Relaxed structures: Au3PS3

One point defect at a time was put into Au3PS3: P vacancy; S-on-P antisite. The perfect cell has 28 atoms. Its lattice was held, and the atoms relaxed.

A neutral P vacancy in Au3PS3 (R3c), 28-atom cell, spin-polarized, relaxed in PBEsol (VASP):
{"group": "R3", "cell": {"a": 10.486, "c": 17.948}, "sites": [["Au", "9b", 0.0289, 0.5616, 0.4841], ["Au", "9b", 0.0298, 0.2931, 0.5804], ["Au", "9b", 0.0359, 0.7568, 0.3207], ["Au", "9b", 0.0409, 0.478, 0.7448], ["P", "3a", 0, 0, 0.4459], ["P", "3a", 0, 0, 0.6777], ["P", "3a", 0, 0, 0.9313], ["S", "9b", 0.1984, 0.7386, 0.4038], ["S", "9b", 0.2022, 0.0712, 0.9948], ["S", "9b", 0.2025, 0.0878, 0.2421], ["S", "9b", 0.2097, 0.1192, 0.5047]]}

A neutral S-on-P antisite in Au3PS3 (R3c), 28-atom cell, spin-polarized, relaxed in PBEsol (VASP):
28
Lattice="5.2428 -3.027 5.9826 -5.2428 -3.027 5.9826 0 -6.0539 -5.9826" pbc="T T T"
S -0.449 -5.97 -2.857
S -0.185 -4.199 -1.699
S -1.717 -7.068 -1.604
S 1.896 -7.073 -1.245
Au -1.955 -4.052 -0.223
Au -0.723 -8.545 -0.129
Au 2.693 -5.324 -0.01
Au 2.642 -8.249 1.139
Au -3.255 -7.244 1.338
Au 0.609 -2.696 1.287
P -0.045 -6.082 1.803
S 1.576 -7.068 2.842
Au 4.408 -5.511 2.882
S 0.022 -4.201 2.92
Au -2.664 -2.466 2.877
S -1.652 -7.005 2.951
Au -1.656 -10.202 3.179
Au 0.801 -8.664 4.326
Au 1.879 -4.134 4.291
Au -2.672 -5.498 4.366
S 3.582 -3.884 5.828
S 0.2 -10.256 5.901
S -3.704 -4.133 5.889
P -0.032 -5.923 6.314
S 1.621 -6.937 7.34
S -0.061 -4.06 7.426
S -1.623 -6.862 7.466
P 0.028 -6.051 10.705
